Crystal record: Ti5W4Ir (P4/mmm)

Ti5W4Ir was derived from Ta5Mo4Co (P4/mmm) by replacing Ta by Ti, then replacing Co by Ir, then replacing Mo by W.

Method
We optimised the atoms and lattice with plane-wave PBEsol in our DFT code, keeping the symmetry. For comparison we relaxed it with the hybrid HSE06 (our DFT code) and the machine-learned potential PET-OMAD-S.

Computing times, on virtual CPUs of a shared AMD EPYC server
Method | k-points | One run
PBEsol (our DFT code) | 9×9×2 | 23 s on 1 CPU
r2SCAN (our DFT code) | 9×9×2 | 30 s on 1 CPU
r2SCAN-L (VASP) | 9×9×2 | not given
HSE06 (our DFT code) | 9×9×2 | 58 s on 4 CPUs
PET-OMAD-S | n/a | under 1 s on 1 CPU
One run is the wall time to compute the 10-atom cell from scratch, at fixed geometry with those k-points, plus any analysis of its bands, orbitals and charges, which differs between methods.

HSE06 tends to make a metal's bands too wide and its moments too large, so a GGA is often nearer to measurement. The density of states is a broadened average over interpolated bands, and can be 20% or more from the value at the Fermi level itself.

Structure
The crystal is tetragonal (P4/mmm). Its primitive cell in JSON:
{"lattice_angstrom": [[3.1107, 0.0, 0.0], [0.0, 3.1107, 0.0], [0.0, 0.0, 15.7914]], "species": ["Ir", "W", "W", "W", "W", "Ti", "Ti", "Ti", "Ti", "Ti"], "fractional": [[0.5, 0.5, 0.5], [0.5, 0.5, 0.1009], [0.5, 0.5, 0.8991], [0.5, 0.5, 0.3016], [0.5, 0.5, 0.6984], [0.0, 0.0, 0.0], [0.0, 0.0, 0.2027], [0.0, 0.0, 0.7973], [0.0, 0.0, 0.4015], [0.0, 0.0, 0.5985]]}

Properties
Property | PBEsol | HSE06 | PET-OMAD-S
Formation energy (eV/atom) | −0.164 | −0.114 | −0.160
Volume per atom (Å³) | 15.28 | 15.54 | 15.27
Bulk modulus (GPa) | 214 | 217 | 190
Density of states at E_F (states/eV per atom) | 1.22 | 0.95 | n/a
Shear modulus (GPa) | 59 | 54 | 40
Debye temperature from elasticity (K) | 291 | 281 | 242

It has no band gap in PBEsol, and the states at the Fermi level are mainly Ti d and W d. It has none in HSE06 either.

Stability
At 0 K, PBEsol finds no imaginary vibration at the zone centre.